Relaxed structures: TiSiC2

Hydrostatic pressure was applied to TiSiC2. The atoms and the lattice relaxed at each pressure.

TiSiC2 (R3m), at 3 GPa, relaxed in PBEsol (VASP):
{"group": "R3m", "cell": {"a": 3.153, "c": 15.913}, "sites": [["C", "3a", 0, 0, 0.0054], ["C", "3a", 0, 0, 0.4936], ["Si", "3a", 0, 0, 0.3748], ["Ti", "3a", 0, 0, 0.8762]]}

TiSiC2 (R3m), at 6 GPa, relaxed in PBEsol (VASP):
{"group": "R3m", "cell": {"a": 3.138, "c": 15.838}, "sites": [["C", "3a", 0, 0, 0.5065], ["C", "3a", 0, 0, 0.9945], ["Si", "3a", 0, 0, 0.6253], ["Ti", "3a", 0, 0, 0.1237]]}

TiSiC2 (R3m), at 12 GPa, relaxed in PBEsol (VASP):
{"group": "R3m", "cell": {"a": 3.109, "c": 15.702}, "sites": [["C", "3a", 0, 0, 0.0055], ["C", "3a", 0, 0, 0.4934], ["Si", "3a", 0, 0, 0.3746], ["Ti", "3a", 0, 0, 0.8765]]}
